Crystal record: ScFeF5 (Cmcm)

The starting structure is that of MnAlF5 (Cmcm), with Mn replaced by Fe, and Al replaced by Sc.

Method
VASP relaxed the atoms and the lattice in PBE+U, with PBE PAW potentials (F, Sc_sv, Fe_pv), a 520 eV cutoff, Gaussian smearing of 0.05 eV, U = 5.3 eV on Fe d and 5×3×2 k-points along the computed cell's own vectors. r2SCAN was run once at that geometry, with no U, from the same starting spins. The spins are collinear and spin–orbit coupling is left out, so no moment has an orbital part. An atom's moment is the part within a sphere round it, so the atoms' moments needn't add up to the cell's. In a test, such moments on V to Ni lay typically 0.2 to 0.4 μB from measured ordered moments. In a test, a search of spin orders like the one below ended with antiparallel spins for three in four known antiferromagnets, and with parallel ones for seven in eight ferromagnets.

Computing times, on virtual CPUs of a shared server
Method | k-points | Work | Runs | Total CPU time
PBE+U (VASP) | 5×3×2 | 1 cell of 28 atoms, relaxed | 7 | 8.5 h
r2SCAN (VASP) | 5×3×2 | 1 cell of 28 atoms, fixed geometry | 1 | 2.4 h
A total includes any relaxation, mostly from another method's geometry, and further runs for band edges, spin states, other properties or references, whose cells and meshes can differ.

A machine-learned potential finds that the relaxed structure, once disturbed, distorts and gains about 13 meV per atom or more. The PBE+U formation energy is against the pure elements, each relaxed by the same method but with no U on Fe. It includes the fitted corrections of Wang et al. (2021) that the Materials Project uses: −0.462 eV for each F and −2.256 eV for each Fe. In a test on known compounds, such values lay typically 0.05 eV per atom from measured enthalpies, and over 0.18 in one case of ten. It doesn't show whether the crystal is stable against other compounds.

Results
Property | Method and value
Net spin moment of the 28-atom cell | PBE+U gives 0.00 μB, r2SCAN gives 0.00 μB
Formation energy | PBE+U gives −3.515 eV/atom
Volume | PBE+U gives 14.85 Å³ per atom

In PBE+U the state given has antiparallel spins that cancel, and a gap at the computed k-points. Its spins started with sizes of 5 μB on Fe. The cell was doubled to hold this order. The crystal was first relaxed from a start with parallel spins, and two other patterns of signs were then tried at that geometry. The lower lay 1 meV per atom of Fe below the first state, so it was relaxed in its turn and is the one given. The first had parallel spins, with a net moment of 16.00 μB for this cell. So small a difference leaves the true order open. The relaxation kept the symmetry of the atoms and their starting spins. Any distortions of under 0.02 Å were then averaged out.

Structure
The crystal is orthorhombic (Cmcm). Its 28-atom cell in POSCAR format:
ScFeF5
1.0
1.9666 -5.214 0
7.8665 0 0
0 0 10.1364
F Sc Fe
20 4 4
Direct
0.3725 0.1569 0.75
0.6275 0.3431 0.25
0.8551 0.0362 0.1024
0.1449 0.4638 0.8976
0.3045 0.1739 0.388
0.6955 0.3261 0.612
0.6955 0.3261 0.888
0.3045 0.1739 0.112
0.8551 0.0362 0.3976
0.1449 0.4638 0.6024
0.3725 0.6569 0.75
0.6275 0.8431 0.25
0.8551 0.5362 0.1024
0.1449 0.9638 0.8976
0.3045 0.6739 0.388
0.6955 0.8261 0.612
0.6955 0.8261 0.888
0.3045 0.6739 0.112
0.8551 0.5362 0.3976
0.1449 0.9638 0.6024
0.4127 0.3968 0.75
0.5873 0.1032 0.25
0.4127 0.8968 0.75
0.5873 0.6032 0.25
0 0.25 0
0 0.25 0.5
0 0.75 0
0 0.75 0.5

Spin moments in μB, in the same order of atoms:
PBE+U: 0.00 0.00 0.00 0.00 −0.02 −0.02 0.02 0.02 0.00 0.00 0.00 0.00 0.00 0.00 0.02 0.02 −0.02 −0.02 0.00 0.00 0.00 0.00 0.00 0.00 3.79 −3.79 −3.79 3.79
r2SCAN: 0.00 0.00 0.00 0.00 −0.04 −0.04 0.04 0.04 0.00 0.00 0.00 0.00 0.00 0.00 0.04 0.04 −0.04 −0.04 0.00 0.00 0.00 0.00 0.00 0.00 3.72 −3.72 −3.72 3.72